Relaxed structures: RuFeCTe

In RuFeCTe, every Ru atom was replaced by Co, Sb or Ir. Each began in the structure of RuFeCTe, and the atoms and the lattice relaxed within its symmetry.

RuFeCTe (Pmn21), spin-polarized, unstable to distortion according to a learned potential, relaxed in PBEsol:
{"group": "Pmn2_1", "cell": {"a": 3.205, "b": 6.371, "c": 5.748}, "sites": [["C", "2a", 0, 0.0289, 0.5017], ["Fe", "2a", 0, 0.2961, 0.6227], ["Ru", "2a", 0, 0.9131, 0.8236], ["Te", "2a", 0, 0.4043, 0.052]]}

IrFeCTe (Pmn21), spin-polarized, relaxed in PBEsol:
{"group": "Pmn2_1", "cell": {"a": 3.116, "b": 6.392, "c": 5.917}, "sites": [["C", "2a", 0, 0.0277, 0.5029], ["Fe", "2a", 0, 0.288, 0.6348], ["Ir", "2a", 0, 0.8972, 0.817], ["Te", "2a", 0, 0.411, 0.0453]]}

SbFeCTe (Pmn21), held on the lattice of RuFeCTe, spin-polarized, relaxed in PBEsol:
{"group": "Pmn2_1", "cell": {"a": 3.205, "b": 6.371, "c": 5.748}, "sites": [["C", "2a", 0, 0.5349, 0.5599], ["Fe", "2a", 0, 0.84, 0.582], ["Sb", "2a", 0, 0.3767, 0.8642], ["Te", "2a", 0, 0.8901, 0.9939]]}
